Relaxed structures: Cs2KSnOF5

A uniaxial stress strained Cs2KSnOF5 along [110]. Positive strain is tensile. Indices refer to the conventional cell of the ordered crystal (I4mm). On the cubic axes of the simpler crystal in which O and F aren't told apart, [110] is of the type <100>. The atoms and the rest of the lattice relaxed, so that the only stress is the imposed one.

Cs2KSnOF5 (I4mm), -0.8% uniaxial strain along [110], relaxed in HSE06 (VASP):
{"group": "Fmm2", "cell": {"a": 9.224, "b": 9.311, "c": 9.37}, "sites": [["Cs", "8b", 0.25, 0.25, 0.002], ["F", "4a", 0, 0, 0.5486], ["F", "8c", 0, 0.2186, 0.739], ["F", "8d", 0.22, 0, 0.7386], ["K", "4a", 0, 0, 0.2395], ["O", "4a", 0, 0, 0.968], ["Sn", "4a", 0, 0, 0.7655]]}

Cs2KSnOF5 (I4mm), -0.8% uniaxial strain along [110], relaxed in PBEsol (Quantum ESPRESSO):
{"group": "Fmm2", "cell": {"a": 9.116, "b": 9.203, "c": 9.22}, "sites": [["Cs", "8b", 0.25, 0.25, 0.0028], ["F", "4a", 0, 0, 0.5438], ["F", "8c", 0, 0.2216, 0.738], ["F", "8d", 0.2229, 0, 0.7375], ["K", "4a", 0, 0, 0.2434], ["O", "4a", 0, 0, 0.972], ["Sn", "4a", 0, 0, 0.7652]]}

Cs2KSnOF5 (I4mm), -1.6% uniaxial strain along [110], relaxed in HSE06 (VASP):
{"group": "Fmm2", "cell": {"a": 9.149, "b": 9.323, "c": 9.397}, "sites": [["Cs", "8b", 0.25, 0.25, 0.0019], ["F", "4a", 0, 0, 0.5493], ["F", "8c", 0, 0.2184, 0.7393], ["F", "8d", 0.2212, 0, 0.7386], ["K", "4a", 0, 0, 0.2389], ["O", "4a", 0, 0, 0.9676], ["Sn", "4a", 0, 0, 0.7656]]}

Cs2KSnOF5 (I4mm), -1.6% uniaxial strain along [110], relaxed in PBEsol (Quantum ESPRESSO):
{"group": "Fmm2", "cell": {"a": 9.043, "b": 9.216, "c": 9.241}, "sites": [["Cs", "8b", 0.25, 0.25, 0.0028], ["F", "4a", 0, 0, 0.5442], ["F", "8c", 0, 0.2214, 0.7384], ["F", "8d", 0.224, 0, 0.7372], ["K", "4a", 0, 0, 0.2431], ["O", "4a", 0, 0, 0.9717], ["Sn", "4a", 0, 0, 0.7653]]}

Cs2KSnOF5 (I4mm), -1.6% uniaxial strain along [110], relaxed in r2SCAN (VASP):
{"group": "Fmm2", "cell": {"a": 9.08, "b": 9.255, "c": 9.258}, "sites": [["Cs", "8b", 0.25, 0.25, 0.0012], ["F", "4a", 0, 0, 0.5449], ["F", "8c", 0, 0.2202, 0.7387], ["F", "8d", 0.2228, 0, 0.7375], ["K", "4a", 0, 0, 0.2448], ["O", "4a", 0, 0, 0.9712], ["Sn", "4a", 0, 0, 0.7653]]}

Cs2KSnOF5 (I4mm), -2.4% uniaxial strain along [110], relaxed in HSE06 (VASP):
{"group": "Fmm2", "cell": {"a": 9.075, "b": 9.335, "c": 9.428}, "sites": [["Cs", "8b", 0.25, 0.25, 0.0018], ["F", "4a", 0, 0, 0.55], ["F", "8c", 0, 0.2182, 0.7397], ["F", "8d", 0.2223, 0, 0.7385], ["K", "4a", 0, 0, 0.2382], ["O", "4a", 0, 0, 0.9671], ["Sn", "4a", 0, 0, 0.7658]]}

Cs2KSnOF5 (I4mm), -2.4% uniaxial strain along [110], relaxed in PBEsol (Quantum ESPRESSO):
{"group": "Fmm2", "cell": {"a": 8.969, "b": 9.229, "c": 9.264}, "sites": [["Cs", "8b", 0.25, 0.25, 0.0027], ["F", "4a", 0, 0, 0.5447], ["F", "8c", 0, 0.2212, 0.7388], ["F", "8d", 0.225, 0, 0.7368], ["K", "4a", 0, 0, 0.2429], ["O", "4a", 0, 0, 0.9714], ["Sn", "4a", 0, 0, 0.7654]]}

Cs2KSnOF5 (I4mm), -2.4% uniaxial strain along [110], relaxed in r2SCAN (VASP):
{"group": "Fmm2", "cell": {"a": 9.007, "b": 9.269, "c": 9.277}, "sites": [["Cs", "8b", 0.25, 0.25, 0.0011], ["F", "4a", 0, 0, 0.5453], ["F", "8c", 0, 0.22, 0.739], ["F", "8d", 0.2238, 0, 0.7371], ["K", "4a", 0, 0, 0.2448], ["O", "4a", 0, 0, 0.9709], ["Sn", "4a", 0, 0, 0.7655]]}

Cs2KSnOF5 (I4mm), -2.4% uniaxial strain along [110], other dimensions held, relaxed in HSE06 (VASP):
{"group": "Fmm2", "cell": {"a": 9.075, "b": 9.298, "c": 9.347}, "sites": [["Cs", "8b", 0.25, 0.25, 0.0016], ["F", "4a", 0, 0, 0.548], ["F", "8c", 0, 0.2188, 0.7393], ["F", "8d", 0.2222, 0, 0.7381], ["K", "4a", 0, 0, 0.2409], ["O", "4a", 0, 0, 0.9685], ["Sn", "4a", 0, 0, 0.7656]]}

Cs2KSnOF5 (I4mm), -2.4% uniaxial strain along [110], other dimensions held, relaxed in PBEsol (Quantum ESPRESSO):
{"group": "Fmm2", "cell": {"a": 8.969, "b": 9.19, "c": 9.2}, "sites": [["Cs", "8b", 0.25, 0.25, 0.0023], ["F", "4a", 0, 0, 0.5434], ["F", "8c", 0, 0.2219, 0.7386], ["F", "8d", 0.225, 0, 0.7368], ["K", "4a", 0, 0, 0.2444], ["O", "4a", 0, 0, 0.9726], ["Sn", "4a", 0, 0, 0.7654]]}

Cs2KSnOF5 (I4mm), -2.4% uniaxial strain along [110], other dimensions held, relaxed in r2SCAN (VASP):
{"group": "Fmm2", "cell": {"a": 9.007, "b": 9.228, "c": 9.219}, "sites": [["Cs", "8b", 0.25, 0.25, 0.4992], ["F", "4a", 0, 0, 0.4559], ["F", "8c", 0, 0.2206, 0.2612], ["F", "8d", 0.2238, 0, 0.2629], ["K", "4a", 0, 0, 0.7537], ["O", "4a", 0, 0, 0.028], ["Sn", "4a", 0, 0, 0.2346]]}
